Relaxed structures: Ba2ZrTiO6

In Ba2ZrTiO6, a fraction x of the Ba atoms was replaced by Sr. Every composition used one cell of 10 atoms with 2 of these sites, and the atoms and the lattice relaxed.

BaSrZrTiO6 (F-43m), relaxed in PBE+U (SIESTA):
{"group": "F-43m", "cell": {"a": 8.208}, "sites": [["Ba", "4d", 0.25, 0.25, 0.75], ["O", "24f", 0, 0, 0.2564], ["Sr", "4c", 0.25, 0.25, 0.25], ["Ti", "4b", 0, 0, 0.5], ["Zr", "4a", 0, 0, 0]]}

Sr2ZrTiO6 (Fm-3m), unstable to distortion according to a learned potential, relaxed in PBE+U (SIESTA):
{"group": "Fm-3m", "cell": {"a": 8.136}, "sites": [["O", "24e", 0, 0, 0.2435], ["Sr", "8c", 0.25, 0.25, 0.25], ["Ti", "4a", 0, 0, 0], ["Zr", "4b", 0, 0, 0.5]]}
